Relaxed structures: In5N2P2As

Biaxial strain was applied to In5N2P2As in the (0001) plane. Positive strain is tensile. Indices refer to the conventional cell of the ordered crystal (R3m). The atoms and the rest of the lattice relaxed, so that the only stress is the imposed one.

In5N2P2As (R3m), +0.8% biaxial strain in the (0001) plane, relaxed in r2SCAN:
{"group": "R3m", "cell": {"a": 3.964, "c": 48.831}, "sites": [["As", "3a", 0, 0, 0.4458], ["In", "3a", 0, 0, 0.0026], ["In", "3a", 0, 0, 0.2079], ["In", "3a", 0, 0, 0.3915], ["In", "3a", 0, 0, 0.5971], ["In", "3a", 0, 0, 0.8025], ["N", "3a", 0, 0, 0.0472], ["N", "3a", 0, 0, 0.2522], ["P", "3a", 0, 0, 0.6492], ["P", "3a", 0, 0, 0.854]]}

In5N2P2As (R3m), +0.8% biaxial strain in the (0001) plane, relaxed in PBEsol:
{"group": "R3m", "cell": {"a": 3.941, "c": 48.773}, "sites": [["As", "3a", 0, 0, 0.4456], ["In", "3a", 0, 0, 0.0026], ["In", "3a", 0, 0, 0.2081], ["In", "3a", 0, 0, 0.3912], ["In", "3a", 0, 0, 0.5971], ["In", "3a", 0, 0, 0.8027], ["N", "3a", 0, 0, 0.0472], ["N", "3a", 0, 0, 0.2523], ["P", "3a", 0, 0, 0.6491], ["P", "3a", 0, 0, 0.854]]}

In5N2P2As (R3m), +0.8% biaxial strain in the (0001) plane, relaxed in HSE06:
{"group": "R3m", "cell": {"a": 3.958, "c": 48.761}, "sites": [["As", "3a", 0, 0, 0.4459], ["In", "3a", 0, 0, 0.0027], ["In", "3a", 0, 0, 0.2078], ["In", "3a", 0, 0, 0.3917], ["In", "3a", 0, 0, 0.5971], ["In", "3a", 0, 0, 0.8024], ["N", "3a", 0, 0, 0.0472], ["N", "3a", 0, 0, 0.2521], ["P", "3a", 0, 0, 0.6492], ["P", "3a", 0, 0, 0.854]]}

In5N2P2As (R3m), +1.6% biaxial strain in the (0001) plane, relaxed in r2SCAN:
{"group": "R3m", "cell": {"a": 3.996, "c": 48.594}, "sites": [["As", "3a", 0, 0, 0.554], ["In", "3a", 0, 0, 0.1977], ["In", "3a", 0, 0, 0.403], ["In", "3a", 0, 0, 0.6085], ["In", "3a", 0, 0, 0.7923], ["In", "3a", 0, 0, 0.9975], ["N", "3a", 0, 0, 0.7478], ["N", "3a", 0, 0, 0.9527], ["P", "3a", 0, 0, 0.1459], ["P", "3a", 0, 0, 0.3506]]}

In5N2P2As (R3m), +1.6% biaxial strain in the (0001) plane, relaxed in PBEsol:
{"group": "R3m", "cell": {"a": 3.973, "c": 48.528}, "sites": [["As", "3a", 0, 0, 0.4458], ["In", "3a", 0, 0, 0.0025], ["In", "3a", 0, 0, 0.2079], ["In", "3a", 0, 0, 0.3912], ["In", "3a", 0, 0, 0.597], ["In", "3a", 0, 0, 0.8025], ["N", "3a", 0, 0, 0.0473], ["N", "3a", 0, 0, 0.2524], ["P", "3a", 0, 0, 0.6493], ["P", "3a", 0, 0, 0.8542]]}

In5N2P2As (R3m), +1.6% biaxial strain in the (0001) plane, relaxed in HSE06:
{"group": "R3m", "cell": {"a": 3.989, "c": 48.529}, "sites": [["As", "3a", 0, 0, 0.4461], ["In", "3a", 0, 0, 0.0025], ["In", "3a", 0, 0, 0.2076], ["In", "3a", 0, 0, 0.3917], ["In", "3a", 0, 0, 0.597], ["In", "3a", 0, 0, 0.8022], ["N", "3a", 0, 0, 0.0472], ["N", "3a", 0, 0, 0.2521], ["P", "3a", 0, 0, 0.6494], ["P", "3a", 0, 0, 0.8541]]}

In5N2P2As (R3m), +2.4% biaxial strain in the (0001) plane, relaxed in r2SCAN:
{"group": "R3m", "cell": {"a": 4.027, "c": 48.363}, "sites": [["As", "3a", 0, 0, 0.4462], ["In", "3a", 0, 0, 0.0023], ["In", "3a", 0, 0, 0.2075], ["In", "3a", 0, 0, 0.3915], ["In", "3a", 0, 0, 0.5969], ["In", "3a", 0, 0, 0.8021], ["N", "3a", 0, 0, 0.0473], ["N", "3a", 0, 0, 0.2522], ["P", "3a", 0, 0, 0.6496], ["P", "3a", 0, 0, 0.8543]]}

In5N2P2As (R3m), +2.4% biaxial strain in the (0001) plane, relaxed in PBEsol:
{"group": "R3m", "cell": {"a": 4.004, "c": 48.288}, "sites": [["As", "3a", 0, 0, 0.554], ["In", "3a", 0, 0, 0.1977], ["In", "3a", 0, 0, 0.4031], ["In", "3a", 0, 0, 0.6088], ["In", "3a", 0, 0, 0.7923], ["In", "3a", 0, 0, 0.9977], ["N", "3a", 0, 0, 0.7476], ["N", "3a", 0, 0, 0.9527], ["P", "3a", 0, 0, 0.1457], ["P", "3a", 0, 0, 0.3505]]}

In5N2P2As (R3m), +2.4% biaxial strain in the (0001) plane, relaxed in HSE06:
{"group": "R3m", "cell": {"a": 4.021, "c": 48.303}, "sites": [["As", "3a", 0, 0, 0.4463], ["In", "3a", 0, 0, 0.0024], ["In", "3a", 0, 0, 0.2074], ["In", "3a", 0, 0, 0.3917], ["In", "3a", 0, 0, 0.5969], ["In", "3a", 0, 0, 0.802], ["N", "3a", 0, 0, 0.0473], ["N", "3a", 0, 0, 0.2521], ["P", "3a", 0, 0, 0.6496], ["P", "3a", 0, 0, 0.8543]]}

In5N2P2As (R3m), +2.4% biaxial strain in the (0001) plane, other dimensions held, relaxed in r2SCAN:
{"group": "R3m", "cell": {"a": 4.027, "c": 49.074}, "sites": [["As", "3a", 0, 0, 0.4462], ["In", "3a", 0, 0, 0.0025], ["In", "3a", 0, 0, 0.2077], ["In", "3a", 0, 0, 0.3916], ["In", "3a", 0, 0, 0.597], ["In", "3a", 0, 0, 0.8023], ["N", "3a", 0, 0, 0.0471], ["N", "3a", 0, 0, 0.252], ["P", "3a", 0, 0, 0.6495], ["P", "3a", 0, 0, 0.8542]]}

In5N2P2As (R3m), +2.4% biaxial strain in the (0001) plane, other dimensions held, relaxed in PBEsol:
{"group": "R3m", "cell": {"a": 4.004, "c": 49.021}, "sites": [["As", "3a", 0, 0, 0.554], ["In", "3a", 0, 0, 0.1974], ["In", "3a", 0, 0, 0.403], ["In", "3a", 0, 0, 0.6087], ["In", "3a", 0, 0, 0.7921], ["In", "3a", 0, 0, 0.9975], ["N", "3a", 0, 0, 0.7479], ["N", "3a", 0, 0, 0.953], ["P", "3a", 0, 0, 0.1458], ["P", "3a", 0, 0, 0.3506]]}

In5N2P2As (R3m), +2.4% biaxial strain in the (0001) plane, other dimensions held, relaxed in HSE06:
{"group": "R3m", "cell": {"a": 4.021, "c": 48.997}, "sites": [["As", "3a", 0, 0, 0.4462], ["In", "3a", 0, 0, 0.0025], ["In", "3a", 0, 0, 0.2076], ["In", "3a", 0, 0, 0.3918], ["In", "3a", 0, 0, 0.5971], ["In", "3a", 0, 0, 0.8023], ["N", "3a", 0, 0, 0.047], ["N", "3a", 0, 0, 0.2519], ["P", "3a", 0, 0, 0.6494], ["P", "3a", 0, 0, 0.8542]]}
